Relaxed structures: SnSiGe2

In SnSiGe2, a fraction x of the Sn atoms was replaced by Pb. Every composition used one cell of 8 atoms with 2 of these sites, and the atoms and the lattice relaxed.

PbSiGe2 (Pmm2), relaxed in PBEsol (GPAW):
{"group": "Pmm2", "cell": {"a": 4.15, "b": 4.187, "c": 5.99}, "sites": [["Ge", "1a", 0, 0, 0.2453], ["Ge", "1b", 0, 0.5, 0.4748], ["Pb", "1d", 0.5, 0.5, 0.7561], ["Si", "1c", 0.5, 0, 0.0238]]}
